Crystal record: K2CaMn2Te4 (Cm)

This crystal was built from Cs2CaCd2Te4 (C2/m) by replacing Cd by Mn, then replacing Cs by K.

Structure relaxed by r2SCAN in the program VASP. Also run on that structure: the hybrid HSE06 (VASP). Relaxed separately: PBEsol (VASP).

Computing times, on virtual CPUs of a shared Intel Xeon server
Method | k-points | One run
r2SCAN (VASP) | 6×3×6 | not given
r2SCAN (GPAW) | 6×3×6 | 14 min on 8 CPUs
PBEsol (VASP) | 6×3×6 | not given
HSE06 (VASP) | 3×2×3 | not given
PBEsol+DMFT (w2dynamics) | 8×4×8 | not given
One run is the wall time to compute the 9-atom cell from scratch, at fixed geometry with those k-points, plus any analysis of its bands, orbitals and charges, which differs between methods. DMFT's k-points and times are for primitive cells, which can have fewer atoms, and one run covers its bands and all the iterations of its loop.

To within 0.02 Å, the relaxed crystal has the higher symmetry C2/m. In a test of crystals so near a higher symmetry, about one in twenty had stopped over 1 meV per atom short of its minimum. Spin-orbit coupling is left out of the properties listed below, though the crystal holds Te. The formation energy's elemental references include antiferromagnetic fcc Mn. Bulk K2CaMn2Te4 was computed with one antiparallel order, which can lower its symmetry. At its relaxed geometry under PBEsol, the parallel order ends about 330 meV per magnetic atom higher, and no other order was tried.

Monoclinic, Cm (No. 8), with a = 16.895 Å, b = 4.471 Å, c = 8.540 Å, β = 110.4°
Ca 2a (0, 0, 0.000)
Mn 2a (0.6777, 0, 0.979), 2a (0.3223, 0, 0.021)
Te 2a (0.7918, 0, 0.814), 2a (0.2082, 0, 0.186), 2a (0.5207, 0, 0.757), 2a (0.4793, 0, 0.243)
K 2a (0.8777, 0, 0.452), 2a (0.1223, 0, 0.548)

Mn has 4 Te at 2.67 to 2.79 Å.

Band gap (eV): r2SCAN gives 1.85, HSE06 gives 2.71, PBEsol gives 0.98
Formation energy (eV/atom): r2SCAN gives −1.189, PBEsol gives −0.793
Volume per atom (Å³): r2SCAN gives 33.60, PBEsol gives 31.37
Harmonic-mean electron mass (m_e): PBEsol gives 3.708

In r2SCAN the gap is indirect; the valence edge is mainly Te p and Mn d; the conduction edge is mainly Mn d. Dynamical mean-field theory (PBEsol+DMFT in w2dynamics; U = 6 eV and J = 0.76 eV on Mn d; a static U of 2 eV on Te p) describes the paramagnet at 600 K. Such results depend on U and J, and a gap is typically 0.6 eV off. The paramagnet is an insulator, whose states are 17% Mn d just below the gap and 25% just above. It has a gap of about 2.5 eV and unscreened d moments of up to 4.8 μB.

At 0 K, the machine-learned potential PET-OMat-S finds no imaginary vibration in a supercell of 72 atoms.